Relaxed structures: Ba2HoSbO6

In Ba2HoSbO6, one Sb atom in 4 was replaced by Ti or Hf. All runs used one cell of 40 atoms, in which the atoms and the lattice relaxed.

Ba2HoSbO6 (Fm-3m), spin-polarized, not the ground state, relaxed in PBEsol (our DFT code):
{"group": "Fm-3m", "cell": {"a": 8.393}, "sites": [["Ba", "8c", 0.25, 0.25, 0.25], ["Ho", "4a", 0, 0, 0], ["O", "24e", 0, 0, 0.2624], ["Sb", "4b", 0, 0, 0.5]]}

Ba2HoSbO6 (Fm-3m), spin-polarized, not the ground state, relaxed in r2SCAN (VASP):
{"group": "Fm-3m", "cell": {"a": 8.435}, "sites": [["Ba", "8c", 0.25, 0.25, 0.25], ["Ho", "4a", 0, 0, 0], ["O", "24e", 0, 0, 0.2636], ["Sb", "4b", 0, 0, 0.5]]}

Hf substituting for Sb in Ba2HoSbO6 (Fm-3m), 1 in 4, spin-polarized, not the ground state, relaxed in PBEsol (our DFT code) (doubtful):
{"group": "Pm-3m", "cell": {"a": 8.398}, "sites": [["Ba", "8g", 0.2518, 0.2518, 0.2518], ["Hf", "1b", 0.5, 0.5, 0.5], ["Ho", "1a", 0, 0, 0], ["Ho", "3c", 0, 0.5, 0.5], ["O", "6e", 0, 0, 0.2619], ["O", "6f", 0.2546, 0.5, 0.5], ["O", "12h", 0, 0.2376, 0.5], ["Sb", "3d", 0, 0, 0.5]]}
